Relaxed structures: Ba2HgGa2O6

In Ba2HgGa2O6, every Ga atom was replaced by Al or P. Each began in the structure of Ba2HgGa2O6, and the atoms and the lattice relaxed within its symmetry.

Ba2HgAl2O6 (R-3m), unstable to distortion according to a learned potential, relaxed in PBEsol (VASP):
{"group": "R-3m", "cell": {"a": 5.894, "c": 18.133}, "sites": [["Al", "6c", 0, 0, 0.4198], ["Ba", "6c", 0, 0, 0.2073], ["Hg", "3a", 0, 0, 0], ["O", "18h", 0, 0.5, 0.7577]]}

Ba2HgAl2O6 (R-3m), held on the lattice of Ba2HgGa2O6, relaxed in PBEsol (VASP):
{"group": "R-3m", "cell": {"a": 5.96, "c": 18.201}, "sites": [["Al", "6c", 0, 0, 0.4196], ["Ba", "6c", 0, 0, 0.2056], ["Hg", "3a", 0, 0, 0], ["O", "18h", 0.0023, 0.5011, 0.2426]]}
